Cu3C (P6322)

Cu3C was modelled from Co3N (P6322) by replacing Co by Cu, then replacing N by C.

How was it computed?
Our DFT code relaxed the cell in r2SCAN, with our DFT code's soft PAW datasets, plane waves to 500 eV, Gaussian smearing of 0.1 eV. A copy was also relaxed with the hybrid HSE06 (our DFT code), PBEsol (our DFT code) and the machine-learned potential MACE-MPA-0.

Computing times, on virtual CPUs of a shared AMD EPYC server
Method | k-points | One run
r2SCAN (our DFT code) | 9×9×8 | 58 s on 1 CPU
r2SCAN (VASP) | 9×9×8 | not given
PBEsol (our DFT code) | 9×9×8 | 44 s on 1 CPU
r2SCAN (our DFT code, second run) | 9×9×8 | 42 s on 1 CPU
HSE06 (our DFT code) | 9×9×8 | 79 s on 8 CPUs
HSE06 (VASP) | 8×8×8 | not given
MACE-MPA-0 | n/a | under 1 s on 1 CPU
One run is the wall time to compute the 8-atom cell from scratch, at fixed geometry with those k-points, plus any analysis of its bands, orbitals and charges, which differs between methods. HSE06 (VASP) takes its exact exchange from every second k-point along each axis.

The formation energy's elemental references include diamond-cubic C. HSE06 tends to make a metal's bands too wide and its moments too large, so a GGA is often nearer to measurement. The density of states is a broadened average over interpolated bands, and can be 20% or more from the value at the Fermi level itself.

Where are the atoms?
The crystal is hexagonal (P6322). Its primitive cell in extended XYZ format, in Å:
8
Lattice="4.6653 0 0 -2.3327 4.0403 0 0 0 4.6283" pbc="T T T"
C 0 2.694 1.157
C 2.333 1.347 3.471
Cu 1.516 0 0
Cu 0.758 1.313 2.314
Cu -0.758 1.313 0
Cu 3.149 0 2.314
Cu 1.575 2.727 0
Cu -1.575 2.727 2.314

What is known of its stability?
At 0 K, r2SCAN finds no imaginary vibration at the zone centre, though HSE06 finds it unstable against strain. In r2SCAN it is unstable against its elements.

What does the calculation predict?
Property | r2SCAN | HSE06 | PBEsol | MACE-MPA-0
Formation energy (eV/atom) | 0.578 | 0.679 | 0.587 | 0.531
Volume per atom (Å³) | 10.91 | 11.37 | 10.69 | 11.17
Bulk modulus (GPa) | n/a | n/a | 151 | 125
Density of states at E_F (states/eV per atom) | 0.64 | 0.43 | 0.66 | n/a
Shear modulus (GPa) | n/a | n/a | 16 | 36
Debye temperature from elasticity (K) | n/a | n/a | 222 | 326
Highest phonon at Γ (cm⁻¹) | 619 | 663 | 636 | 537

It has no band gap in r2SCAN, and the states at the Fermi level are mainly C p and Cu d. It has none in HSE06 either.